Monoclinic Sb2SO6 from first principles

This crystal was modelled from Bi2SO6 (C2/c) by replacing Bi by Sb.

Method
Structure relaxed by r2SCAN in our DFT code. Also run on that structure: the hybrid HSE06 (our DFT code). Relaxed separately: PBEsol (our DFT code).

Computing times, on virtual CPUs of a shared AMD EPYC server
Method | k-points | One run
r2SCAN (our DFT code) | 5×5×3 | 73 s on 1 CPU
PBEsol (our DFT code) | 5×5×3 | 46 s on 1 CPU
r2SCAN+D3(BJ) (our DFT code) | 5×5×3 | 46 s on 1 CPU
RS-DDH (our DFT code) | 3×3×2 | 72 s on 1 CPU
HSE06 (our DFT code) | 4×4×2 | 52 s on 2 CPUs
One run is the wall time to compute the 18-atom cell from scratch, at fixed geometry with those k-points, plus any analysis of its bands, orbitals and charges, which differs between methods. One run of RS-DDH (our DFT code) leaves out the run for its permittivity. Semilocal runs correct the energies, forces and stresses of HSE06 (our DFT code) for a coarse k-mesh, and a single run's time leaves them out.

Spin-orbit coupling is left out of the properties listed below, though the crystal holds Sb. The formation energy's elemental references include the S8 molecule. The HSE06 k-mesh is coarse, which can put its gap about 0.05 eV off.

Structure
data_Sb2SO6
_symmetry_space_group_name_H-M 'C2/c'
_symmetry_Int_Tables_number 15
_cell_length_a 13.254
_cell_length_b 4.716
_cell_length_c 8.863
_cell_angle_alpha 90
_cell_angle_beta 112.14
_cell_angle_gamma 90
loop_
_atom_site_label
_atom_site_fract_x
_atom_site_fract_y
_atom_site_fract_z
O1 0.0259 0.2679 0.3962
O2 0.4042 0.1295 0.2329
O3 0.2456 0.0729 0.3891
S1 0 0.4598 0.25
Sb1 0.1735 0.0641 0.5535

Sb has 3 O at 1.98 to 2.15 Å; S has 4 O at 1.46 to 1.51 Å.

Properties
Property | Method and value
Band gap (eV) | r2SCAN gives 3.64, HSE06 gives 4.38, PBEsol gives 2.81
Formation energy (eV/atom) | r2SCAN gives −1.382, PBEsol gives −1.361
Volume per atom (Å³) | r2SCAN gives 14.25, PBEsol gives 13.40
Mean static permittivity | r2SCAN gives 11.6, PBEsol gives 19.5
Bulk modulus (GPa) | PBEsol gives 36
Harmonic-mean electron mass (m_e) | r2SCAN gives 1.126, HSE06 gives 1.083, PBEsol gives 0.755

In r2SCAN the gap is indirect; the valence edge is mainly O p and Sb s; the conduction edge is mainly Sb p. AK13 in the program VASP disagrees on the harmonic-mean electron mass, giving 1.618 m_e.

Stability
At 0 K, r2SCAN finds no imaginary vibration at the zone centre.